Hexagonal LaTiGa4 from first principles

LaTiGa4 was built from SrTiGa4 (P6/mmm; itself made from YGa2 by substitution) by replacing Sr by La.

How was it computed?
GPAW relaxed the cell in PBEsol, with GPAW's PBE PAW data sets, plane waves to 550 eV, Gaussian smearing of 0.1 eV. That geometry also served for r2SCAN (our DFT code). A copy was also relaxed with the machine-learned potential PET-OMat-S.

Computing times, on virtual CPUs of a shared Intel Xeon (Granite Rapids) server
Method | k-points | One run
PBEsol (GPAW) | 10×10×5 | 63 s on 2 CPUs
r2SCAN (our DFT code) | 10×10×5 | not given
PET-OMat-S | n/a | under 1 s on 1 CPU
One run is the wall time to compute the 6-atom cell from scratch, at fixed geometry with those k-points, plus any analysis of its bands, orbitals and charges, which differs between methods.

The cell's proportions changed by 24% as it relaxed. The density of states is a broadened average over interpolated bands, and can be 20% or more from the value at the Fermi level itself.

Where are the atoms?
data_LaTiGa4
_symmetry_space_group_name_H-M 'P6/mmm'
_symmetry_Int_Tables_number 191
_cell_length_a 4.364
_cell_length_b 4.364
_cell_length_c 6.892
_cell_angle_alpha 90
_cell_angle_beta 90
_cell_angle_gamma 120
loop_
_atom_site_label
_atom_site_fract_x
_atom_site_fract_y
_atom_site_fract_z
Ti1 0 0 0
Ga1 0.3333 0.6667 0.2104
La1 0 0 0.5

What does the calculation predict?
Method | Formation energy (eV/atom) | Volume per atom (Å³) | Bulk modulus (GPa) | Density of states at E_F (states/eV per atom)
PBEsol | −0.488 | 18.94 | n/a | 0.59
PET-OMat-S | −0.449 | 19.62 | 76 | n/a
r2SCAN | n/a | n/a | n/a | 0.52

It has no band gap in PBEsol, and the states at the Fermi level are mainly Ti d.

What is known of its stability?
At 0 K, PET-OMat-S finds it unstable, with imaginary vibration in a supercell of 24 atoms (down to 39i cm⁻¹).